Relaxed structures: Au4InGa2

Films of Au4InGa2 with (10-11) faces were cut to different thicknesses. Each has the bulk's composition, and bare surfaces. Indices refer to the conventional cell of the ordered crystal (R-3m). The in-plane lattice was held at the bulk's, and all atoms relaxed.

Au4InGa2 (R-3m), relaxed in PBEsol:
{"group": "R-3m", "cell": {"a": 4.238, "c": 26.993}, "sites": [["Au", "6c", 0, 0, 0.1056], ["Au", "6c", 0, 0, 0.3871], ["Ga", "6c", 0, 0, 0.2029], ["In", "3a", 0, 0, 0]]}

The (10-11) surface of Au4InGa2 (R-3m), 3.6 Å film, relaxed in r2SCAN:
7
Lattice="9.5181 0.0469 0 -0.9622 4.1236 0 0 0 15.8158" pbc="T T F"
Au 2.978 2.869 7.063
Au 1.854 0.433 7.323
Ga 5.33 3.418 7.647
In 0.011 2.177 7.908
Ga 4.21 0.982 8.168
Au 7.686 3.968 8.493
Au 6.562 1.531 8.753

The (10-11) surface of Au4InGa2 (R-3m), 3.6 Å film, relaxed in PBEsol:
7
Lattice="9.3246 0 0 -0.963 4.127 0 0 0 15.8158" pbc="T T F"
Au 2.898 2.852 7.017
Au 1.788 0.417 7.218
Ga 5.235 3.397 7.634
In 0 2.176 7.908
Ga 4.089 0.954 8.182
Au 7.537 3.935 8.598
Au 6.427 1.5 8.799

The (10-11) surface of Au4InGa2 (R-3m), 7.3 Å film, relaxed in r2SCAN:
14
Lattice="9.5181 0.0469 0 -0.9622 4.1236 0 0 0 19.4524" pbc="T T F"
Au 1.319 0.308 7.001
Au 2.537 2.766 7.054
Ga 4.956 3.33 7.547
Ga 3.659 0.854 8.308
In -0.202 2.127 8.348
Au 6.295 1.469 8.588
Au 7.446 3.911 9.339
Au 2.105 2.665 10.114
Au 4.218 0.984 10.864
In 1.197 0.279 11.105
Ga 6.854 1.599 11.145
Ga 4.595 3.246 11.906
Au 7.014 3.811 12.399
Au -0.324 2.098 12.451

The (10-11) surface of Au4InGa2 (R-3m), 7.3 Å film, relaxed in PBEsol:
14
Lattice="9.3246 0 0 -0.963 4.127 0 0 0 19.4524" pbc="T T F"
Au 1.19 0.278 7.05
Au 2.376 2.73 7.054
Ga 4.782 3.292 7.578
Ga 3.504 0.818 8.318
In -0.256 2.116 8.406
Au 6.114 1.427 8.598
Au 7.208 3.858 9.376
Au 2.117 2.67 10.076
Au 4.174 0.974 10.855
In 1.219 0.285 11.046
Ga 6.784 1.583 11.135
Ga 4.543 3.236 11.874
Au -0.227 2.123 12.403
Au 6.949 3.797 12.398

The (10-11) surface of Au4InGa2 (R-3m), 10.9 Å film, relaxed in r2SCAN:
21
Lattice="9.5181 0.0469 0 -0.9622 4.1236 0 0 0 23.089" pbc="T T F"
Ga 5.483 3.453 6.876
Au 3.047 2.885 7.495
Au 1.858 0.434 7.561
Au 6.919 1.614 7.813
Ga 4.439 1.036 8.469
In 0.062 2.189 8.57
Au 7.476 3.918 9.447
Ga 6.681 1.559 10.504
Au 1.985 2.637 10.533
Au 4.221 0.985 10.987
In 0.984 0.23 11.544
Au 6.303 3.645 12.102
Au 8.54 1.993 12.556
Ga 3.843 3.071 12.585
Au 3.048 0.711 13.642
In 0.944 2.394 14.519
Ga 6.085 3.594 14.62
Au 3.605 3.015 15.276
Au 0.11 0.026 15.528
Au 7.477 1.745 15.594
Ga 5.041 1.176 16.213

The (10-11) surface of Au4InGa2 (R-3m), 10.9 Å film, relaxed in PBEsol:
21
Lattice="9.3246 0 0 -0.963 4.127 0 0 0 23.089" pbc="T T F"
Ga 5.312 3.415 6.945
Au 2.91 2.855 7.592
Au 1.767 0.412 7.695
Au 6.754 1.576 7.77
Ga 4.301 1.004 8.547
In 0.019 2.18 8.656
Au 7.26 3.87 9.378
Ga 6.544 1.527 10.453
Au 1.962 2.634 10.577
Au 4.13 0.964 11.067
In 0.963 0.225 11.544
Au 6.158 3.613 12.022
Au 8.326 1.943 12.512
Ga 3.743 3.049 12.636
Au 3.028 0.707 13.711
In 0.944 2.396 14.433
Ga 5.987 3.573 14.542
Au 3.534 3 15.319
Au 0.159 0.037 15.394
Au 7.377 1.721 15.497
Ga 4.975 1.161 16.144
